Relaxed structures: WMoAl10

Shear strain was applied to WMoAl10 between [11-20] and [1-100]. The strain is the decrease of the right angle between them, in hundredths of a radian. Only the atoms relaxed in the strained cells.

WMoAl10 (P312), +1.12% shear strain between [11-20] and [1-100], relaxed in PBEsol (GPAW):
12
Lattice="2.465 4.2421 0 2.4176 -4.2148 0 0 0 -8.8333" pbc="T T T"
Al 1.599 -2.781 -6.627
Al 4.047 -1.403 -6.627
Al 1.653 0.019 -6.63
Al 2.435 -1.396 -4.417
Al 4.88 0.027 -4.417
W 2.45 1.423 -4.417
Al 3.229 0.01 -2.207
Al 0.837 1.429 -2.204
Al 3.281 2.807 -2.204
Mo 2.433 -1.396 0
Al 0.003 0 0
Al 2.448 1.423 0

WMoAl10 (P312), +2.25% shear strain between [11-20] and [1-100], relaxed in PBEsol (GPAW):
12
Lattice="2.4889 4.2559 0 2.3937 -4.201 0 0 0 -8.8333" pbc="T T T"
Al 1.584 -2.765 -6.626
Al 4.037 -1.373 -6.626
Al 1.653 0.038 -6.632
Al 2.428 -1.382 -4.417
Al 4.877 0.055 -4.417
W 2.458 1.437 -4.417
Al 3.23 0.019 -2.209
Al 0.847 1.427 -2.203
Al 3.296 2.819 -2.203
Mo 2.424 -1.382 0
Al 0.006 0 0
Al 2.455 1.437 0

WMoAl10 (P312), +3.38% shear strain between [11-20] and [1-100], relaxed in PBEsol (GPAW):
12
Lattice="2.5128 4.2697 0 2.3698 -4.1872 0 0 0 -8.8333" pbc="T T T"
Al 1.569 -2.749 -6.625
Al 4.027 -1.344 -6.625
Al 1.652 0.057 -6.634
Al 2.421 -1.368 -4.417
Al 4.874 0.082 -4.417
W 2.466 1.451 -4.417
Al 3.231 0.028 -2.211
Al 0.857 1.425 -2.202
Al 3.311 2.83 -2.202
Mo 2.416 -1.369 0
Al 0.009 0.001 0
Al 2.461 1.45 0
